Relaxed structures: IrNiSi

Films of IrNiSi with (110) faces were cut to different thicknesses. Each has the bulk's composition, and bare surfaces. The in-plane lattice was held at the bulk's, and all atoms relaxed.

IrNiSi (F-43m), relaxed in r2SCAN:
{"group": "F-43m", "cell": {"a": 5.443}, "sites": [["Ir", "4b", 0, 0, 0.5], ["Ni", "4a", 0, 0, 0], ["Si", "4c", 0.25, 0.25, 0.25]]}

IrNiSi (F-43m), relaxed in PBEsol:
{"group": "F-43m", "cell": {"a": 5.43}, "sites": [["Ir", "4b", 0, 0, 0.5], ["Ni", "4a", 0, 0, 0], ["Si", "4c", 0.25, 0.25, 0.25]]}

IrNiSi (F-43m), relaxed in r2SCAN+rVV10:
{"group": "F-43m", "cell": {"a": 5.429}, "sites": [["Ir", "4b", 0, 0, 0.5], ["Ni", "4a", 0, 0, 0], ["Si", "4c", 0.25, 0.25, 0.25]]}

The (110) surface of IrNiSi (F-43m), 3.8 Å film, relaxed in r2SCAN:
6
Lattice="5.4428 0 0 0 3.8486 0 0 0 14.92" pbc="T T F"
Si 4.085 0 6.475
Ni 2.723 1.924 6.572
Ir 5.438 1.924 6.55
Ni 0.002 0 8.348
Ir 2.717 0 8.37
Si 1.364 1.924 8.445

The (110) surface of IrNiSi (F-43m), 3.8 Å film, relaxed in PBEsol:
6
Lattice="5.4304 0 0 0 3.8399 0 0 0 14.92" pbc="T T F"
Si 4.074 0 6.46
Ir 0.002 1.92 6.554
Ni 2.712 1.92 6.578
Ni 5.428 0 8.342
Ir 2.717 0 8.366
Si 1.358 1.92 8.46

The (110) surface of IrNiSi (F-43m), 3.8 Å film, relaxed in r2SCAN+rVV10:
6
Lattice="5.4293 0 0 0 3.8391 0 0 0 14.92" pbc="T T F"
Si 4.075 0 6.464
Ir 0.002 1.92 6.555
Ni 2.71 1.92 6.571
Ni 5.425 0 8.349
Ir 2.716 0 8.365
Si 1.36 1.92 8.456

The (110) surface of IrNiSi (F-43m), 7.7 Å film, relaxed in r2SCAN:
12
Lattice="5.4428 0 0 0 3.8486 0 0 0 18.7599" pbc="T T F"
Si 4.109 0 6.492
Ir 0.03 1.924 6.536
Ni 2.735 1.924 6.574
Ir 2.693 0 8.402
Ni 5.425 0 8.428
Si 1.338 1.924 8.442
Si 4.059 0 10.318
Ni 2.703 1.924 10.332
Ir 5.414 1.924 10.358
Ni 0.013 0 12.186
Ir 2.751 0 12.224
Si 1.387 1.924 12.268

The (110) surface of IrNiSi (F-43m), 7.7 Å film, relaxed in PBEsol:
12
Lattice="5.4304 0 0 0 3.8399 0 0 0 18.7599" pbc="T T F"
Si 4.101 0 6.488
Ir 0.037 1.92 6.538
Ni 2.727 1.92 6.581
Ir 2.686 0 8.397
Ni 5.409 0 8.428
Si 1.331 1.92 8.451
Si 4.046 0 10.309
Ni 2.694 1.92 10.332
Ir 5.401 1.92 10.362
Ni 0.012 0 12.179
Ir 2.752 0 12.222
Si 1.386 1.92 12.272

The (110) surface of IrNiSi (F-43m), 7.7 Å film, relaxed in r2SCAN+rVV10:
12
Lattice="5.4293 0 0 0 3.8391 0 0 0 18.7599" pbc="T T F"
Si 4.098 0 6.488
Ir 0.034 1.92 6.54
Ni 2.724 1.92 6.575
Ir 2.688 0 8.401
Ni 5.41 0 8.428
Si 1.334 1.92 8.447
Si 4.049 0 10.313
Ni 2.695 1.92 10.332
Ir 5.402 1.92 10.359
Ni 0.01 0 12.185
Ir 2.749 0 12.22
Si 1.383 1.92 12.271

The (110) surface of IrNiSi (F-43m), 11.5 Å film, relaxed in r2SCAN:
18
Lattice="5.4428 0 0 0 3.8486 0 0 0 22.5999" pbc="T T F"
Si 4.115 0 6.494
Ir 0.036 1.924 6.526
Ni 2.74 1.924 6.559
Ir 2.704 0 8.408
Ni 5.432 0 8.425
Si 1.349 1.924 8.431
Si 4.066 0 10.329
Ni 2.706 1.924 10.34
Ir 5.427 1.924 10.348
Ir 2.706 0 12.252
Ni 5.428 0 12.26
Si 1.345 1.924 12.271
Si 4.07 0 14.169
Ni 2.71 1.924 14.175
Ir 5.425 1.924 14.192
Ni 0.018 0 16.04
Ir 2.758 0 16.074
Si 1.393 1.924 16.106

The (110) surface of IrNiSi (F-43m), 11.5 Å film, relaxed in PBEsol:
18
Lattice="5.4304 0 0 0 3.8399 0 0 0 22.5999" pbc="T T F"
Si 4.107 0 6.495
Ir 0.043 1.92 6.532
Ni 2.734 1.92 6.572
Ir 2.698 0 8.409
Ni 5.418 0 8.43
Si 1.344 1.92 8.442
Si 4.054 0 10.329
Ni 2.698 1.92 10.342
Ir 5.412 1.92 10.352
Ir 2.697 0 12.248
Ni 5.413 0 12.258
Si 1.339 1.92 12.271
Si 4.06 0 14.158
Ni 2.702 1.92 14.17
Ir 5.414 1.92 14.19
Ni 0.019 0 16.028
Ir 2.759 0 16.067
Si 1.392 1.92 16.105

The (110) surface of IrNiSi (F-43m), 11.5 Å film, relaxed in r2SCAN+rVV10:
18
Lattice="5.4293 0 0 0 3.8391 0 0 0 22.5999" pbc="T T F"
Si 4.103 0 6.494
Ir 0.04 1.92 6.534
Ni 2.729 1.92 6.565
Ir 2.699 0 8.412
Ni 5.417 0 8.429
Si 1.346 1.92 8.44
Si 4.056 0 10.33
Ni 2.7 1.92 10.342
Ir 5.413 1.92 10.351
Ir 2.699 0 12.249
Ni 5.414 0 12.258
Si 1.341 1.92 12.27
Si 4.061 0 14.16
Ni 2.703 1.92 14.171
Ir 5.414 1.92 14.188
Ni 0.015 0 16.035
Ir 2.755 0 16.065
Si 1.388 1.92 16.106

The (110) surface of IrNiSi (F-43m), 15.4 Å film, relaxed in r2SCAN:
24
Lattice="5.4428 0 0 0 3.8486 0 0 0 26.4398" pbc="T T F"
Si 4.119 0 6.495
Ir 0.043 1.924 6.524
Ni 2.739 1.924 6.554
Ir 2.71 0 8.406
Ni 5.437 0 8.423
Si 1.354 1.924 8.43
Si 4.067 0 10.333
Ni 2.712 1.924 10.334
Ir 5.427 1.924 10.343
Ir 2.71 0 12.258
Ni 5.43 0 12.256
Si 1.35 1.924 12.262
Si 4.072 0 14.178
Ni 2.709 1.924 14.184
Ir 5.432 1.924 14.182
Ir 2.706 0 16.097
Ni 5.433 0 16.106
Si 1.346 1.924 16.107
Si 4.076 0 18.009
Ni 2.715 1.924 18.017
Ir 5.431 1.924 18.034
Ni 0.018 0 19.886
Ir 2.764 0 19.916
Si 1.398 1.924 19.945

The (110) surface of IrNiSi (F-43m), 15.4 Å film, relaxed in PBEsol:
24
Lattice="5.4304 0 0 0 3.8399 0 0 0 26.4398" pbc="T T F"
Si 4.112 0 6.5
Ir 0.049 1.92 6.535
Ni 2.734 1.92 6.57
Ir 2.705 0 8.412
Ni 5.423 0 8.432
Si 1.35 1.92 8.445
Si 4.056 0 10.337
Ni 2.704 1.92 10.34
Ir 5.413 1.92 10.351
Ir 2.704 0 12.259
Ni 5.417 0 12.258
Si 1.347 1.92 12.265
Si 4.062 0 14.175
Ni 2.702 1.92 14.182
Ir 5.419 1.92 14.181
Ir 2.698 0 16.089
Ni 5.42 0 16.1
Si 1.341 1.92 16.103
Si 4.065 0 17.995
Ni 2.708 1.92 18.008
Ir 5.42 1.92 18.028
Ni 0.019 0 19.87
Ir 2.764 0 19.905
Si 1.396 1.92 19.939

The (110) surface of IrNiSi (F-43m), 15.4 Å film, relaxed in r2SCAN+rVV10:
24
Lattice="5.4293 0 0 0 3.8391 0 0 0 26.4398" pbc="T T F"
Si 4.108 0 6.5
Ir 0.047 1.92 6.537
Ni 2.73 1.92 6.564
Ir 2.705 0 8.415
Ni 5.422 0 8.432
Si 1.352 1.92 8.443
Si 4.057 0 10.338
Ni 2.705 1.92 10.341
Ir 5.414 1.92 10.35
Ir 2.703 0 12.26
Ni 5.416 0 12.259
Si 1.347 1.92 12.264
Si 4.061 0 14.175
Ni 2.702 1.92 14.181
Ir 5.418 1.92 14.18
Ir 2.699 0 16.09
Ni 5.42 0 16.099
Si 1.342 1.92 16.101
Si 4.066 0 17.997
Ni 2.708 1.92 18.008
Ir 5.419 1.92 18.025
Ni 0.015 0 19.876
Ir 2.761 0 19.903
Si 1.393 1.92 19.94
